Crystal record: ZrTi3Co4Si4 (I4mm)

This crystal was derived from ZrCoSi (P4/nmm) by replacing 75% of the Zr by Ti in an ordered pattern.

Method
The geometry is from r2SCAN (our DFT code, 500 eV cutoff) under symmetry constraints. Values from PBEsol (our DFT code) and the machine-learned potential SevenNet-0 follow a separate relaxation.

Computing times, on virtual CPUs of a shared AMD EPYC server
Method | k-points | One run
r2SCAN (our DFT code) | 6×6×6 | 77 s on 1 CPU
PBEsol (our DFT code) | 6×6×6 | 42 s on 1 CPU
SCAN (VASP) | 6×6×6 | not given
SevenNet-0 | n/a | under 1 s on 1 CPU
One run is the wall time to compute the 12-atom cell from scratch, at fixed geometry with those k-points, plus any analysis of its bands, orbitals and charges, which differs between methods.

The properties listed below are for a state with no moment on Co. The density of states is a broadened average over interpolated bands, and can be 20% or more from the value at the Fermi level itself.

Properties
Property | Method and value
Formation energy (eV/atom) | r2SCAN gives −0.719, PBEsol gives −0.827, SevenNet-0 gives −0.811
Volume per atom (Å³) | r2SCAN gives 13.61, PBEsol gives 13.42, SevenNet-0 gives 13.78
Bulk modulus (GPa) | PBEsol gives 180, SevenNet-0 gives 143
Density of states within 0.4 eV of E_F (states/eV per atom) | r2SCAN gives 0.64, PBEsol gives 0.74
Shear modulus (GPa) | PBEsol gives 99, SevenNet-0 gives 35

It has no band gap in r2SCAN, and the states at the Fermi level are mainly Ti d and Co d.

Stability
At 0 K, r2SCAN finds no imaginary vibration at the zone centre. Its r2SCAN energy of mixing from ZrCoSi and TiCoSi in the P4/nmm structure is +18 meV/atom.

Structure
data_ZrTi3Co4Si4
_symmetry_space_group_name_H-M 'I4mm'
_symmetry_Int_Tables_number 107
_cell_length_a 5.146
_cell_length_b 5.146
_cell_length_c 12.335
_cell_angle_alpha 90
_cell_angle_beta 90
_cell_angle_gamma 90
loop_
_atom_site_label
_atom_site_fract_x
_atom_site_fract_y
_atom_site_fract_z
Si1 0 0.5 0.1372
Si2 0 0 0.3667
Si3 0 0 0.8608
Co1 0.2499 0.2499 0.2511
Ti1 0 0.5 0.4124
Ti2 0 0 0.5886
Zr1 0 0 0.0805